Relaxed structures: Zn2PN3

A uniaxial stress strained Zn2PN3 along [100]. Positive strain is tensile. The atoms and the rest of the lattice relaxed, so that the only stress is the imposed one.

Zn2PN3 (Cmc21), relaxed in LDA (SIESTA):
{"group": "Cmc2_1", "cell": {"a": 9.23, "b": 5.384, "c": 4.905}, "sites": [["N", "4a", 0, 0.3774, 0.6634], ["N", "8b", 0.1465, 0.1931, 0.098], ["P", "4a", 0, 0.3384, 0.0121], ["Zn", "8b", 0.1645, 0.1609, 0.4996]]}

Zn2PN3 (Cmc21), -2% uniaxial strain along [100], relaxed in r2SCAN (our DFT code):
{"group": "Cmc2_1", "cell": {"a": 9.142, "b": 5.485, "c": 4.948}, "sites": [["N", "4a", 0, 0.3834, 0.6683], ["N", "8b", 0.1458, 0.1944, 0.0961], ["P", "4a", 0, 0.3406, 0.0132], ["Zn", "8b", 0.1636, 0.1571, 0.4985]]}

Zn2PN3 (Cmc21), -2% uniaxial strain along [100], relaxed in PBEsol (our DFT code):
{"group": "Cmc2_1", "cell": {"a": 9.11, "b": 5.467, "c": 4.955}, "sites": [["N", "4a", 0, 0.3819, 0.6678], ["N", "8b", 0.1468, 0.1933, 0.0973], ["P", "4a", 0, 0.3402, 0.0132], ["Zn", "8b", 0.1632, 0.1574, 0.4976]]}

Zn2PN3 (Cmc21), -2% uniaxial strain along [100], relaxed in LDA (SIESTA):
{"group": "Cmc2_1", "cell": {"a": 9.045, "b": 5.423, "c": 4.922}, "sites": [["N", "4a", 0, 0.3799, 0.6653], ["N", "8b", 0.1477, 0.1915, 0.0984], ["P", "4a", 0, 0.339, 0.0123], ["Zn", "8b", 0.1632, 0.1587, 0.4981]]}

Zn2PN3 (Cmc21), -1% uniaxial strain along [100], relaxed in r2SCAN (our DFT code):
{"group": "Cmc2_1", "cell": {"a": 9.235, "b": 5.466, "c": 4.94}, "sites": [["N", "4a", 0, 0.3823, 0.6674], ["N", "8b", 0.1451, 0.195, 0.0959], ["P", "4a", 0, 0.3403, 0.013], ["Zn", "8b", 0.1643, 0.1583, 0.4993]]}

Zn2PN3 (Cmc21), -1% uniaxial strain along [100], relaxed in PBEsol (our DFT code):
{"group": "Cmc2_1", "cell": {"a": 9.203, "b": 5.448, "c": 4.947}, "sites": [["N", "4a", 0, 0.3807, 0.6668], ["N", "8b", 0.1461, 0.194, 0.0971], ["P", "4a", 0, 0.3399, 0.013], ["Zn", "8b", 0.164, 0.1585, 0.4983]]}

Zn2PN3 (Cmc21), -1% uniaxial strain along [100], relaxed in LDA (SIESTA):
{"group": "Cmc2_1", "cell": {"a": 9.137, "b": 5.403, "c": 4.914}, "sites": [["N", "4a", 0, 0.3786, 0.6643], ["N", "8b", 0.1471, 0.1923, 0.0982], ["P", "4a", 0, 0.3387, 0.0122], ["Zn", "8b", 0.1639, 0.1599, 0.4989]]}

Zn2PN3 (Cmc21), +1% uniaxial strain along [100], relaxed in r2SCAN (our DFT code):
{"group": "Cmc2_1", "cell": {"a": 9.422, "b": 5.43, "c": 4.922}, "sites": [["N", "4a", 0, 0.38, 0.3343], ["N", "8b", 0.1439, 0.1965, 0.9045], ["P", "4a", 0, 0.3399, 0.9873], ["Zn", "8b", 0.1655, 0.1603, 0.4994]]}

Zn2PN3 (Cmc21), +1% uniaxial strain along [100], relaxed in PBEsol (our DFT code):
{"group": "Cmc2_1", "cell": {"a": 9.389, "b": 5.411, "c": 4.93}, "sites": [["N", "4a", 0, 0.3783, 0.3349], ["N", "8b", 0.1449, 0.1955, 0.9032], ["P", "4a", 0, 0.3395, 0.9873], ["Zn", "8b", 0.1653, 0.1605, 0.5003]]}

Zn2PN3 (Cmc21), +1% uniaxial strain along [100], relaxed in LDA (SIESTA):
{"group": "Cmc2_1", "cell": {"a": 9.322, "b": 5.365, "c": 4.896}, "sites": [["N", "4a", 0, 0.3761, 0.3376], ["N", "8b", 0.1459, 0.1939, 0.9022], ["P", "4a", 0, 0.3382, 0.9881], ["Zn", "8b", 0.1651, 0.1619, 0.4996]]}

Zn2PN3 (Cmc21), +2% uniaxial strain along [100], relaxed in r2SCAN (our DFT code):
{"group": "Cmc2_1", "cell": {"a": 9.515, "b": 5.412, "c": 4.913}, "sites": [["N", "4a", 0, 0.379, 0.3351], ["N", "8b", 0.1433, 0.1973, 0.9047], ["P", "4a", 0, 0.3397, 0.9874], ["Zn", "8b", 0.1661, 0.1612, 0.4987]]}

Zn2PN3 (Cmc21), +2% uniaxial strain along [100], relaxed in PBEsol (our DFT code):
{"group": "Cmc2_1", "cell": {"a": 9.482, "b": 5.393, "c": 4.921}, "sites": [["N", "4a", 0, 0.3772, 0.3357], ["N", "8b", 0.1443, 0.1963, 0.9034], ["P", "4a", 0, 0.3392, 0.9874], ["Zn", "8b", 0.1659, 0.1615, 0.4997]]}

Zn2PN3 (Cmc21), +2% uniaxial strain along [100], relaxed in LDA (SIESTA):
{"group": "Cmc2_1", "cell": {"a": 9.414, "b": 5.346, "c": 4.887}, "sites": [["N", "4a", 0, 0.3748, 0.3384], ["N", "8b", 0.1454, 0.1948, 0.9024], ["P", "4a", 0, 0.3379, 0.9882], ["Zn", "8b", 0.1657, 0.1629, 0.4989]]}

Zn2PN3 (Cmc21), +2% uniaxial strain along [100], other dimensions held, relaxed in r2SCAN (our DFT code):
{"group": "Cmc2_1", "cell": {"a": 9.515, "b": 5.448, "c": 4.931}, "sites": [["N", "4a", 0, 0.3801, 0.3343], ["N", "8b", 0.1433, 0.1973, 0.9048], ["P", "4a", 0, 0.34, 0.9871], ["Zn", "8b", 0.1659, 0.1603, 0.4992]]}

Zn2PN3 (Cmc21), +2% uniaxial strain along [100], other dimensions held, relaxed in PBEsol (our DFT code):
{"group": "Cmc2_1", "cell": {"a": 9.482, "b": 5.429, "c": 4.939}, "sites": [["N", "4a", 0, 0.3783, 0.335], ["N", "8b", 0.1443, 0.1963, 0.9036], ["P", "4a", 0, 0.3396, 0.9871], ["Zn", "8b", 0.1657, 0.1606, 0.5001]]}

Zn2PN3 (Cmc21), +2% uniaxial strain along [100], other dimensions held, relaxed in LDA (SIESTA):
{"group": "Cmc2_1", "cell": {"a": 9.414, "b": 5.384, "c": 4.905}, "sites": [["N", "4a", 0, 0.3759, 0.3378], ["N", "8b", 0.1454, 0.1947, 0.9026], ["P", "4a", 0, 0.3382, 0.9879], ["Zn", "8b", 0.1656, 0.162, 0.4992]]}
